Computed properties of Ti5Nb4Al (P4/mmm)

Ti5Nb4Al was modelled from Ta5W4Al (P4/mmm) by replacing Ta by Ti, then replacing W by Nb.

Method
r2SCAN: meta-GGA DFT (our DFT code), gave the structure
HSE06: hybrid DFT (our DFT code), relaxed for itself
PBEsol: plane-wave DFT (our DFT code), relaxed for itself

Computing times, on virtual CPUs of a shared AMD EPYC server
Method | k-points | One run
r2SCAN (our DFT code) | 9×9×2 | 49 s on 1 CPU
r2SCAN (VASP) | 9×9×2 | not given
PBEsol (our DFT code) | 9×9×2 | 25 s on 1 CPU
v2-sregTM (VASP) | 9×9×2 | not given
r2SCAN+SOC (our DFT code) | 9×9×2 | 60 s on 2 CPUs
HSE06 (our DFT code) | 9×9×2 | 50 s on 4 CPUs
HSE12 (our DFT code) | 9×9×2 | 80 s on 4 CPUs
PBEsol+DMFT (w2dynamics) | 10×10×2 | not given
One run is the wall time to compute the 10-atom cell from scratch, at fixed geometry with those k-points, plus any analysis of its bands, orbitals and charges, which differs between methods. DMFT's k-points and times are for primitive cells, which can have fewer atoms, and one run covers its bands and all the iterations of its loop.

HSE06 tends to make a metal's bands too wide and its moments too large, so a GGA is often nearer to measurement. The density of states is a broadened average over interpolated bands, and can be 20% or more from the value at the Fermi level itself.

Structure
{"space_group": "P4/mmm (No. 123)", "abc_angstrom": [3.281, 3.281, 15.947], "angles": [90, 90, 90], "sites": [["Al", "1d", 0.5, 0.5, 0.5], ["Ti", "1a", 0, 0, 0], ["Ti", "2g", 0, 0, 0.2047], ["Ti", "2g", 0, 0, 0.4005], ["Nb", "2h", 0.5, 0.5, 0.0997], ["Nb", "2h", 0.5, 0.5, 0.3041]]}

Stability
At 0 K, PBEsol finds no imaginary vibration at the zone centre.

Properties
Property | Method and value
Formation energy (eV/atom) | r2SCAN gives −0.031, HSE06 gives 0.004, PBEsol gives −0.044
Volume per atom (Å³) | r2SCAN gives 17.17, HSE06 gives 17.25, PBEsol gives 16.65
Bulk modulus (GPa) | PBEsol gives 137
Density of states at E_F (states/eV per atom) | r2SCAN gives 1.63, HSE06 gives 0.91, PBEsol gives 1.63
Highest phonon at Γ (cm⁻¹) | PBEsol gives 299

It has no band gap in r2SCAN, and the states at the Fermi level are mainly Ti d and Nb d. It has none in HSE06 or HSE12 either. Dynamical mean-field theory (PBEsol+DMFT in w2dynamics; U = 3 eV and J = 0.48 eV on Nb d; U = 3.7 eV and J = 0.57 eV on Ti d) describes the paramagnet at 600 K. Such results depend on U and J. The paramagnet is a Fermi liquid. It has a mass enhancement of 1.2 and no large unscreened d moment.